Relaxed structures: Ru2Rh3CoAl6

A uniaxial stress strained Ru2Rh3CoAl6 along [001]. Positive strain is tensile. Indices refer to the conventional cell of the ordered crystal (Pmmm). On the tetragonal axes of the simpler crystal in which Co and Ru aren't told apart, [001] is of the type <100>. The atoms and the rest of the lattice relaxed, so that the only stress is the imposed one.

Ru2Rh3CoAl6 (Pmmm), relaxed in r2SCAN:
{"group": "Pmmm", "cell": {"a": 2.975, "b": 4.166, "c": 12.506}, "sites": [["Al", "1a", 0, 0, 0], ["Al", "1g", 0, 0.5, 0.5], ["Al", "2q", 0, 0, 0.3324], ["Al", "2r", 0, 0.5, 0.1641], ["Co", "1f", 0.5, 0.5, 0], ["Rh", "1d", 0.5, 0, 0.5], ["Rh", "2s", 0.5, 0, 0.1604], ["Ru", "2t", 0.5, 0.5, 0.3305]]}

Ru2Rh3CoAl6 (Pmmm), -1% uniaxial strain along [001], relaxed in PBE:
{"group": "Pmmm", "cell": {"a": 3.008, "b": 4.209, "c": 12.476}, "sites": [["Al", "1a", 0, 0, 0], ["Al", "1g", 0, 0.5, 0.5], ["Al", "2q", 0, 0, 0.3325], ["Al", "2r", 0, 0.5, 0.1639], ["Co", "1f", 0.5, 0.5, 0], ["Rh", "1d", 0.5, 0, 0.5], ["Rh", "2s", 0.5, 0, 0.1607], ["Ru", "2t", 0.5, 0.5, 0.3305]]}

Ru2Rh3CoAl6 (Pmmm), -2% uniaxial strain along [001], relaxed in PBE:
{"group": "Pmmm", "cell": {"a": 3.018, "b": 4.219, "c": 12.35}, "sites": [["Al", "1a", 0, 0, 0], ["Al", "1g", 0, 0.5, 0.5], ["Al", "2q", 0, 0, 0.3325], ["Al", "2r", 0, 0.5, 0.1636], ["Co", "1f", 0.5, 0.5, 0], ["Rh", "1d", 0.5, 0, 0.5], ["Rh", "2s", 0.5, 0, 0.1608], ["Ru", "2t", 0.5, 0.5, 0.3304]]}

Ru2Rh3CoAl6 (Pmmm), -3% uniaxial strain along [001], relaxed in PBE:
{"group": "Pmmm", "cell": {"a": 3.028, "b": 4.23, "c": 12.224}, "sites": [["Al", "1a", 0, 0, 0], ["Al", "1g", 0, 0.5, 0.5], ["Al", "2q", 0, 0, 0.3325], ["Al", "2r", 0, 0.5, 0.1633], ["Co", "1f", 0.5, 0.5, 0], ["Rh", "1d", 0.5, 0, 0.5], ["Rh", "2s", 0.5, 0, 0.1608], ["Ru", "2t", 0.5, 0.5, 0.3304]]}

Ru2Rh3CoAl6 (Pmmm), -3% uniaxial strain along [001], relaxed in r2SCAN:
{"group": "Pmmm", "cell": {"a": 3.001, "b": 4.198, "c": 12.131}, "sites": [["Al", "1a", 0, 0, 0], ["Al", "1g", 0, 0.5, 0.5], ["Al", "2q", 0, 0, 0.3324], ["Al", "2r", 0, 0.5, 0.1633], ["Co", "1f", 0.5, 0.5, 0], ["Rh", "1d", 0.5, 0, 0.5], ["Rh", "2s", 0.5, 0, 0.1606], ["Ru", "2t", 0.5, 0.5, 0.3303]]}

Ru2Rh3CoAl6 (Pmmm), -3% uniaxial strain along [001], other dimensions held, relaxed in PBE:
{"group": "Pmmm", "cell": {"a": 3.0, "b": 4.199, "c": 12.224}, "sites": [["Al", "1a", 0, 0, 0], ["Al", "1g", 0, 0.5, 0.5], ["Al", "2q", 0, 0, 0.3324], ["Al", "2r", 0, 0.5, 0.1632], ["Co", "1f", 0.5, 0.5, 0], ["Rh", "1d", 0.5, 0, 0.5], ["Rh", "2s", 0.5, 0, 0.1608], ["Ru", "2t", 0.5, 0.5, 0.3303]]}
